Relaxed structures: Mg3In

In Mg3In, every In atom was replaced by Al, Sn, Hg or Bi. Each began in the structure of Mg3In, and the atoms and the lattice relaxed within its symmetry.

Mg3Al (Pm-3m), relaxed in PBEsol (VASP):
{"group": "Pm-3m", "cell": {"a": 4.353}, "sites": [["Al", "1a", 0, 0, 0], ["Mg", "3c", 0, 0.5, 0.5]]}

Mg3Sn (Pm-3m), relaxed in PBEsol (VASP):
{"group": "Pm-3m", "cell": {"a": 4.445}, "sites": [["Mg", "3c", 0, 0.5, 0.5], ["Sn", "1a", 0, 0, 0]]}

Mg3Bi (Pm-3m), relaxed in PBEsol (VASP):
{"group": "Pm-3m", "cell": {"a": 4.563}, "sites": [["Bi", "1a", 0, 0, 0], ["Mg", "3c", 0, 0.5, 0.5]]}

Mg3Hg (Pm-3m), held on the lattice of Mg3In, relaxed in PBEsol (VASP):
{"group": "Pm-3m", "cell": {"a": 4.452}, "sites": [["Hg", "1a", 0, 0, 0], ["Mg", "3c", 0, 0.5, 0.5]]}
